Relaxed structures: Cu3Zn

In Cu3Zn, every Cu atom was replaced by Li, Rh or Au. Each began in the structure of Cu3Zn, and the atoms and the lattice relaxed within its symmetry.

Cu3Zn (P4/mmm), relaxed in r2SCAN (our DFT code):
{"group": "P4/mmm", "cell": {"a": 2.611, "c": 7.01}, "sites": [["Cu", "1a", 0, 0, 0], ["Cu", "2h", 0.5, 0.5, 0.2443], ["Zn", "1b", 0, 0, 0.5]]}

Cu3Zn (P4/mmm), relaxed in PBEsol (our DFT code):
{"group": "P4/mmm", "cell": {"a": 2.594, "c": 7.019}, "sites": [["Cu", "1a", 0, 0, 0], ["Cu", "2h", 0.5, 0.5, 0.2445], ["Zn", "1b", 0, 0, 0.5]]}

Cu3Zn (P4/mmm), relaxed in SOGGA11 (VASP):
{"group": "P4/mmm", "cell": {"a": 2.686, "c": 7.351}, "sites": [["Cu", "1a", 0, 0, 0], ["Cu", "2h", 0.5, 0.5, 0.2437], ["Zn", "1b", 0, 0, 0.5]]}

Cu3Zn (P4/mmm), relaxed in LDA (GPAW):
{"group": "P4/mmm", "cell": {"a": 2.563, "c": 6.945}, "sites": [["Cu", "1a", 0, 0, 0], ["Cu", "2h", 0.5, 0.5, 0.2454], ["Zn", "1b", 0, 0, 0.5]]}

Cu3Zn (P4/mmm), relaxed in r2SCAN+SOC (our DFT code):
{"group": "P4/mmm", "cell": {"a": 2.607, "c": 7.026}, "sites": [["Cu", "1a", 0, 0, 0], ["Cu", "2h", 0.5, 0.5, 0.2444], ["Zn", "1b", 0, 0, 0.5]]}

Cu3Zn (P4/mmm), relaxed in HSE06 (our DFT code):
{"group": "P4/mmm", "cell": {"a": 2.657, "c": 7.094}, "sites": [["Cu", "1a", 0, 0, 0], ["Cu", "2h", 0.5, 0.5, 0.244], ["Zn", "1b", 0, 0, 0.5]]}

Cu3Zn (P4/mmm), relaxed in HSE12 (our DFT code):
{"group": "P4/mmm", "cell": {"a": 2.658, "c": 7.095}, "sites": [["Cu", "1a", 0, 0, 0], ["Cu", "2h", 0.5, 0.5, 0.2441], ["Zn", "1b", 0, 0, 0.5]]}

Li3Zn (P4/mmm), relaxed in r2SCAN (our DFT code):
{"group": "P4/mmm", "cell": {"a": 2.962, "c": 7.888}, "sites": [["Li", "1a", 0, 0, 0], ["Li", "2h", 0.5, 0.5, 0.2845], ["Zn", "1b", 0, 0, 0.5]]}

Li3Zn (P4/mmm), relaxed in PBEsol (our DFT code):
{"group": "P4/mmm", "cell": {"a": 2.927, "c": 7.823}, "sites": [["Li", "1a", 0, 0, 0], ["Li", "2h", 0.5, 0.5, 0.2821], ["Zn", "1b", 0, 0, 0.5]]}

Li3Zn (P4/mmm), relaxed in LDA (GPAW):
{"group": "P4/mmm", "cell": {"a": 2.868, "c": 7.697}, "sites": [["Li", "1a", 0, 0, 0], ["Li", "2h", 0.5, 0.5, 0.282], ["Zn", "1b", 0, 0, 0.5]]}

Li3Zn (P4/mmm), relaxed in r2SCAN+SOC (our DFT code):
{"group": "P4/mmm", "cell": {"a": 2.965, "c": 7.874}, "sites": [["Li", "1a", 0, 0, 0], ["Li", "2h", 0.5, 0.5, 0.285], ["Zn", "1b", 0, 0, 0.5]]}

Li3Zn (P4/mmm), relaxed in HSE06 (our DFT code) (doubtful: it relaxed to a cell whose proportions differ from the given one's by over 8%):
{"group": "P4/mmm", "cell": {"a": 2.899, "c": 8.339}, "sites": [["Li", "1a", 0, 0, 0], ["Li", "2h", 0.5, 0.5, 0.2763], ["Zn", "1b", 0, 0, 0.5]]}

Li3Zn (P4/mmm), relaxed in HSE12 (our DFT code) (doubtful: it relaxed to a cell whose proportions differ from the given one's by over 8%):
{"group": "P4/mmm", "cell": {"a": 2.9, "c": 8.358}, "sites": [["Li", "1a", 0, 0, 0], ["Li", "2h", 0.5, 0.5, 0.2757], ["Zn", "1b", 0, 0, 0.5]]}

Rh3Zn (P4/mmm), relaxed in r2SCAN (our DFT code):
{"group": "P4/mmm", "cell": {"a": 2.727, "c": 7.32}, "sites": [["Rh", "1a", 0, 0, 0], ["Rh", "2h", 0.5, 0.5, 0.2513], ["Zn", "1b", 0, 0, 0.5]]}

Rh3Zn (P4/mmm), relaxed in PBEsol (our DFT code):
{"group": "P4/mmm", "cell": {"a": 2.71, "c": 7.304}, "sites": [["Rh", "1a", 0, 0, 0], ["Rh", "2h", 0.5, 0.5, 0.2505], ["Zn", "1b", 0, 0, 0.5]]}

Rh3Zn (P4/mmm), relaxed in LDA (GPAW):
{"group": "P4/mmm", "cell": {"a": 2.695, "c": 7.235}, "sites": [["Rh", "1a", 0, 0, 0], ["Rh", "2h", 0.5, 0.5, 0.2519], ["Zn", "1b", 0, 0, 0.5]]}

Rh3Zn (P4/mmm), relaxed in r2SCAN+SOC (our DFT code):
{"group": "P4/mmm", "cell": {"a": 2.728, "c": 7.319}, "sites": [["Rh", "1a", 0, 0, 0], ["Rh", "2h", 0.5, 0.5, 0.2513], ["Zn", "1b", 0, 0, 0.5]]}

Rh3Zn (P4/mmm), relaxed in HSE06 (our DFT code):
{"group": "P4/mmm", "cell": {"a": 2.718, "c": 7.325}, "sites": [["Rh", "1a", 0, 0, 0], ["Rh", "2h", 0.5, 0.5, 0.2488], ["Zn", "1b", 0, 0, 0.5]]}

Rh3Zn (P4/mmm), relaxed in HSE12 (our DFT code):
{"group": "P4/mmm", "cell": {"a": 2.716, "c": 7.296}, "sites": [["Rh", "1a", 0, 0, 0], ["Rh", "2h", 0.5, 0.5, 0.25], ["Zn", "1b", 0, 0, 0.5]]}

Au3Zn (P4/mmm), relaxed in r2SCAN (our DFT code):
{"group": "P4/mmm", "cell": {"a": 2.949, "c": 7.625}, "sites": [["Au", "1a", 0, 0, 0], ["Au", "2h", 0.5, 0.5, 0.2729], ["Zn", "1b", 0, 0, 0.5]]}

Au3Zn (P4/mmm), relaxed in PBEsol (our DFT code):
{"group": "P4/mmm", "cell": {"a": 2.931, "c": 7.515}, "sites": [["Au", "1a", 0, 0, 0], ["Au", "2h", 0.5, 0.5, 0.2711], ["Zn", "1b", 0, 0, 0.5]]}

Au3Zn (P4/mmm), relaxed in SOGGA11 (VASP):
{"group": "P4/mmm", "cell": {"a": 2.935, "c": 7.783}, "sites": [["Au", "1a", 0, 0, 0], ["Au", "2h", 0.5, 0.5, 0.2665], ["Zn", "1b", 0, 0, 0.5]]}

Au3Zn (P4/mmm), relaxed in LDA (GPAW):
{"group": "P4/mmm", "cell": {"a": 2.952, "c": 7.287}, "sites": [["Au", "1a", 0, 0, 0], ["Au", "2h", 0.5, 0.5, 0.2741], ["Zn", "1b", 0, 0, 0.5]]}

Au3Zn (P4/mmm), relaxed in r2SCAN+SOC (our DFT code):
{"group": "P4/mmm", "cell": {"a": 2.941, "c": 7.598}, "sites": [["Au", "1a", 0, 0, 0], ["Au", "2h", 0.5, 0.5, 0.272], ["Zn", "1b", 0, 0, 0.5]]}

Au3Zn (P4/mmm), relaxed in HSE06 (our DFT code):
{"group": "P4/mmm", "cell": {"a": 2.943, "c": 7.729}, "sites": [["Au", "1a", 0, 0, 0], ["Au", "2h", 0.5, 0.5, 0.2705], ["Zn", "1b", 0, 0, 0.5]]}

Au3Zn (P4/mmm), relaxed in HSE12 (our DFT code):
{"group": "P4/mmm", "cell": {"a": 2.942, "c": 7.727}, "sites": [["Au", "1a", 0, 0, 0], ["Au", "2h", 0.5, 0.5, 0.2704], ["Zn", "1b", 0, 0, 0.5]]}

Rh3Zn (P4/mmm), held on the lattice of Cu3Zn, relaxed in r2SCAN (our DFT code):
{"group": "P4/mmm", "cell": {"a": 2.611, "c": 7.01}, "sites": [["Rh", "1a", 0, 0, 0], ["Rh", "2h", 0.5, 0.5, 0.2562], ["Zn", "1b", 0, 0, 0.5]]}

Rh3Zn (P4/mmm), held on the lattice of Cu3Zn, relaxed in PBEsol (our DFT code):
{"group": "P4/mmm", "cell": {"a": 2.594, "c": 7.019}, "sites": [["Rh", "1a", 0, 0, 0], ["Rh", "2h", 0.5, 0.5, 0.2553], ["Zn", "1b", 0, 0, 0.5]]}

Rh3Zn (P4/mmm), held on the lattice of Cu3Zn, relaxed in LDA (GPAW):
{"group": "P4/mmm", "cell": {"a": 2.563, "c": 6.945}, "sites": [["Rh", "1a", 0, 0, 0], ["Rh", "2h", 0.5, 0.5, 0.2567], ["Zn", "1b", 0, 0, 0.5]]}

Rh3Zn (P4/mmm), held on the lattice of Cu3Zn, relaxed in r2SCAN+SOC (our DFT code):
{"group": "P4/mmm", "cell": {"a": 2.607, "c": 7.026}, "sites": [["Rh", "1a", 0, 0, 0], ["Rh", "2h", 0.5, 0.5, 0.256], ["Zn", "1b", 0, 0, 0.5]]}

Rh3Zn (P4/mmm), held on the lattice of Cu3Zn, relaxed in HSE06 (our DFT code):
{"group": "P4/mmm", "cell": {"a": 2.657, "c": 7.093}, "sites": [["Rh", "1a", 0, 0, 0], ["Rh", "2h", 0.5, 0.5, 0.2529], ["Zn", "1b", 0, 0, 0.5]]}

Rh3Zn (P4/mmm), held on the lattice of Cu3Zn, relaxed in HSE12 (our DFT code):
{"group": "P4/mmm", "cell": {"a": 2.659, "c": 7.092}, "sites": [["Rh", "1a", 0, 0, 0], ["Rh", "2h", 0.5, 0.5, 0.2534], ["Zn", "1b", 0, 0, 0.5]]}
